Relaxed structures: Ge4SSe3

In Ge4SSe3, every Ge atom was replaced by Sn or Pb. Each began in the structure of Ge4SSe3, and the atoms and the lattice relaxed within its symmetry.

Ge4SSe3 (Pm), relaxed in rev-vdW-DF2 (Quantum ESPRESSO) (doubtful):
{"group": "Pm", "cell": {"a": 4.41, "b": 3.812, "c": 10.866, "beta": 90.39}, "sites": [["Ge", "1a", 0.6382, 0, 0.6201], ["Ge", "1a", 0.8811, 0, 0.1243], ["Ge", "1b", 0.107, 0.5, 0.8685], ["Ge", "1b", 0.3877, 0.5, 0.3812], ["S", "1b", 0.9952, 0.5, 0.6489], ["Se", "1a", 0.4978, 0, 0.8507], ["Se", "1a", 0.9992, 0, 0.3578], ["Se", "1b", 0.4936, 0.5, 0.1487]]}

Sn4SSe3 (Pm), relaxed in rev-vdW-DF2 (Quantum ESPRESSO) (doubtful):
{"group": "Pm", "cell": {"a": 4.462, "b": 4.136, "c": 11.55, "beta": 90.1}, "sites": [["S", "1b", 0.0177, 0.5, 0.647], ["Se", "1a", 0.5205, 0, 0.8539], ["Se", "1a", 0.9755, 0, 0.3581], ["Se", "1b", 0.472, 0.5, 0.1467], ["Sn", "1a", 0.6341, 0, 0.6177], ["Sn", "1a", 0.8886, 0, 0.1191], ["Sn", "1b", 0.0995, 0.5, 0.8733], ["Sn", "1b", 0.3921, 0.5, 0.3842]]}

Pb4SSe3 (Pmm2), relaxed in rev-vdW-DF2 (Quantum ESPRESSO) (doubtful):
{"group": "Pmm2", "cell": {"a": 4.306, "b": 12.234, "c": 4.311}, "sites": [["Pb", "1a", 0, 0, 0.7509], ["Pb", "1b", 0, 0.5, 0.7585], ["Pb", "2h", 0.5, 0.2548, 0.2504], ["S", "1d", 0.5, 0.5, 0.2438], ["Se", "1c", 0.5, 0, 0.2487], ["Se", "2g", 0, 0.2512, 0.7486]]}
